Relaxed structures: PtSb

In PtSb, every Sb atom was replaced by As, Sn or Bi. Each began in the structure of PtSb, and the atoms and the lattice relaxed within its symmetry.

PtSb (P63/mmc), relaxed in r2SCAN (our DFT code):
{"group": "P6_3/mmc", "cell": {"a": 4.183, "c": 5.518}, "sites": [["Pt", "2a", 0, 0, 0], ["Sb", "2c", "1/3", "2/3", 0.25]]}

PtSb (P63/mmc), relaxed in AM05 (VASP):
{"group": "P6_3/mmc", "cell": {"a": 4.166, "c": 5.447}, "sites": [["Pt", "2a", 0, 0, 0], ["Sb", "2c", "1/3", "2/3", 0.25]]}

PtSb (P63/mmc), relaxed in TM (VASP):
{"group": "P6_3/mmc", "cell": {"a": 4.151, "c": 5.462}, "sites": [["Pt", "2a", 0, 0, 0], ["Sb", "2c", "1/3", "2/3", 0.25]]}

PtSb (P63/mmc), relaxed in r2SCAN+SOC (our DFT code):
{"group": "P6_3/mmc", "cell": {"a": 4.178, "c": 5.518}, "sites": [["Pt", "2a", 0, 0, 0], ["Sb", "2c", "1/3", "2/3", 0.25]]}

PtSb (P63/mmc), relaxed in HSE06 (our DFT code):
{"group": "P6_3/mmc", "cell": {"a": 4.149, "c": 5.528}, "sites": [["Pt", "2a", 0, 0, 0], ["Sb", "2c", "1/3", "2/3", 0.25]]}

PtSb (P63/mmc), relaxed in HISS+SOC (our DFT code):
{"group": "P6_3/mmc", "cell": {"a": 4.11, "c": 5.54}, "sites": [["Pt", "2a", 0, 0, 0], ["Sb", "2c", "1/3", "2/3", 0.25]]}

PtAs (P63/mmc), relaxed in r2SCAN (our DFT code):
{"group": "P6_3/mmc", "cell": {"a": 3.877, "c": 5.466}, "sites": [["As", "2c", "1/3", "2/3", 0.25], ["Pt", "2a", 0, 0, 0]]}

PtAs (P63/mmc), relaxed in AM05 (VASP):
{"group": "P6_3/mmc", "cell": {"a": 3.869, "c": 5.392}, "sites": [["As", "2c", "1/3", "2/3", 0.25], ["Pt", "2a", 0, 0, 0]]}

PtAs (P63/mmc), relaxed in TM (VASP):
{"group": "P6_3/mmc", "cell": {"a": 3.848, "c": 5.439}, "sites": [["As", "2c", "1/3", "2/3", 0.25], ["Pt", "2a", 0, 0, 0]]}

PtAs (P63/mmc), relaxed in r2SCAN+SOC (our DFT code):
{"group": "P6_3/mmc", "cell": {"a": 3.871, "c": 5.475}, "sites": [["As", "2c", "1/3", "2/3", 0.25], ["Pt", "2a", 0, 0, 0]]}

PtAs (P63/mmc), relaxed in HSE06 (our DFT code):
{"group": "P6_3/mmc", "cell": {"a": 3.832, "c": 5.503}, "sites": [["As", "2c", "1/3", "2/3", 0.25], ["Pt", "2a", 0, 0, 0]]}

PtAs (P63/mmc), relaxed in HISS+SOC (our DFT code):
{"group": "P6_3/mmc", "cell": {"a": 3.79, "c": 5.535}, "sites": [["As", "2c", "1/3", "2/3", 0.25], ["Pt", "2a", 0, 0, 0]]}

PtSn (P63/mmc), relaxed in AM05 (VASP):
{"group": "P6_3/mmc", "cell": {"a": 4.119, "c": 5.431}, "sites": [["Pt", "2a", 0, 0, 0], ["Sn", "2c", "1/3", "2/3", 0.25]]}

PtSn (P63/mmc), relaxed in TM (VASP):
{"group": "P6_3/mmc", "cell": {"a": 4.117, "c": 5.437}, "sites": [["Pt", "2a", 0, 0, 0], ["Sn", "2c", "1/3", "2/3", 0.25]]}

PtSn (P63/mmc), relaxed in HISS+SOC (our DFT code):
{"group": "P6_3/mmc", "cell": {"a": 4.109, "c": 5.436}, "sites": [["Pt", "2a", 0, 0, 0], ["Sn", "2c", "1/3", "2/3", 0.25]]}

PtBi (P63/mmc), relaxed in r2SCAN (our DFT code):
{"group": "P6_3/mmc", "cell": {"a": 4.383, "c": 5.536}, "sites": [["Bi", "2c", "1/3", "2/3", 0.25], ["Pt", "2a", 0, 0, 0]]}

PtBi (P63/mmc), relaxed in AM05 (VASP):
{"group": "P6_3/mmc", "cell": {"a": 4.363, "c": 5.475}, "sites": [["Bi", "2c", "1/3", "2/3", 0.25], ["Pt", "2a", 0, 0, 0]]}

PtBi (P63/mmc), relaxed in TM (VASP):
{"group": "P6_3/mmc", "cell": {"a": 4.368, "c": 5.482}, "sites": [["Bi", "2c", "1/3", "2/3", 0.25], ["Pt", "2a", 0, 0, 0]]}

PtBi (P63/mmc), relaxed in r2SCAN+SOC (our DFT code):
{"group": "P6_3/mmc", "cell": {"a": 4.381, "c": 5.534}, "sites": [["Bi", "2c", "1/3", "2/3", 0.25], ["Pt", "2a", 0, 0, 0]]}

PtBi (P63/mmc), relaxed in HISS+SOC (our DFT code):
{"group": "P6_3/mmc", "cell": {"a": 4.331, "c": 5.524}, "sites": [["Bi", "2c", "1/3", "2/3", 0.25], ["Pt", "2a", 0, 0, 0]]}

PtBi (P63/mmc), held on the lattice of PtSb, relaxed in r2SCAN (our DFT code):
{"group": "P6_3/mmc", "cell": {"a": 4.183, "c": 5.516}, "sites": [["Bi", "2c", "1/3", "2/3", 0.25], ["Pt", "2a", 0, 0, 0]]}

PtBi (P63/mmc), held on the lattice of PtSb, relaxed in AM05 (VASP):
{"group": "P6_3/mmc", "cell": {"a": 4.166, "c": 5.447}, "sites": [["Bi", "2c", "1/3", "2/3", 0.25], ["Pt", "2a", 0, 0, 0]]}

PtBi (P63/mmc), held on the lattice of PtSb, relaxed in TM (VASP):
{"group": "P6_3/mmc", "cell": {"a": 4.151, "c": 5.463}, "sites": [["Bi", "2c", "1/3", "2/3", 0.25], ["Pt", "2a", 0, 0, 0]]}

PtBi (P63/mmc), held on the lattice of PtSb, relaxed in r2SCAN+SOC (our DFT code):
{"group": "P6_3/mmc", "cell": {"a": 4.178, "c": 5.519}, "sites": [["Bi", "2c", "1/3", "2/3", 0.25], ["Pt", "2a", 0, 0, 0]]}

PtBi (P63/mmc), held on the lattice of PtSb, relaxed in HISS+SOC (our DFT code):
{"group": "P6_3/mmc", "cell": {"a": 4.11, "c": 5.54}, "sites": [["Bi", "2c", "1/3", "2/3", 0.25], ["Pt", "2a", 0, 0, 0]]}
